NbNiSi (I4/mmm)

This crystal was modelled from ZrNiSi (I4/mmm) by replacing Zr by Nb.

We optimised the atoms and lattice with plane-wave r2SCAN in our DFT code, keeping the symmetry. For comparison we relaxed it with PBEsol (our DFT code).

Computing times, on virtual CPUs of a shared AMD EPYC server
Method | k-points | One run
r2SCAN (our DFT code) | 11×11×11 | 61 s on 1 CPU
PBEsol (our DFT code) | 11×11×11 | 36 s on 1 CPU
TM (VASP) | 11×11×11 | not given
MS2 (VASP) | 11×11×11 | not given
HSE06 (our DFT code) | 9×9×9 | 44 s on 6 CPUs
HSEsol+SOC (our DFT code) | 9×9×9 | 2 min on 16 CPUs
One run is the wall time to compute the 6-atom cell from scratch, at fixed geometry with those k-points, plus any analysis of its bands, orbitals and charges, which differs between methods.

The properties listed below are for a state with no moment on Ni. The plasma energy is the unscreened one, from the bands' slopes on the Fermi surface, which was sampled on a fine grid of its own, and not on the k-mesh. It is not the plasmon's energy, which is shifted by transitions between bands. Among metals that have been measured, Drude fits to optical data mostly come within 10% of such values for simple and noble metals. They are up to about 40% lower for transition metals and their compounds, and lower still for strongly correlated ones. The mean over directions is a root mean square. The resistivity is only the part that phonons cause in a perfect, ordered crystal, by the Boltzmann equation with harmonic phonons and no thermal expansion. In tests, half of 74 compounds measured 1.1 to 2 times r2SCAN's value, or 1.2 to 2.1 times PBEsol's, in part from their defects. A quarter measured more, carbides often several times as much, and a few about a third less than was computed. The mean over directions is the inverse of the mean conductivity, and is near a polycrystal's value.

The crystal is tetragonal (I4/mmm). Its primitive cell in POSCAR format:
NbNiSi
1.0
0 -3.5629 0
-3.5629 0 0
1.7815 -1.7815 -6.3657
Si Ni Nb
2 2 2
Direct
0.382 0.618 0.236
0.618 0.382 0.764
0.5 0 0
0 0.5 0
0.1748 0.8252 0.6504
0.8252 0.1748 0.3496

Property | r2SCAN | PBEsol
Formation energy (eV/atom) | −0.720 | −0.757
Volume per atom (Å³) | 13.47 | 13.31
Resistivity from phonons at 300 K (mean over directions), in μΩ cm | 27.8 | 27.3
Drude plasma energy (mean over directions), in eV | 3.41 | 3.29

It has no band gap in r2SCAN, and the states at the Fermi level are mainly Ni d and Nb d. It has none in HSE06 or HSEsol+SOC either.

At 0 K, r2SCAN finds no imaginary vibration in a supercell of 384 atoms.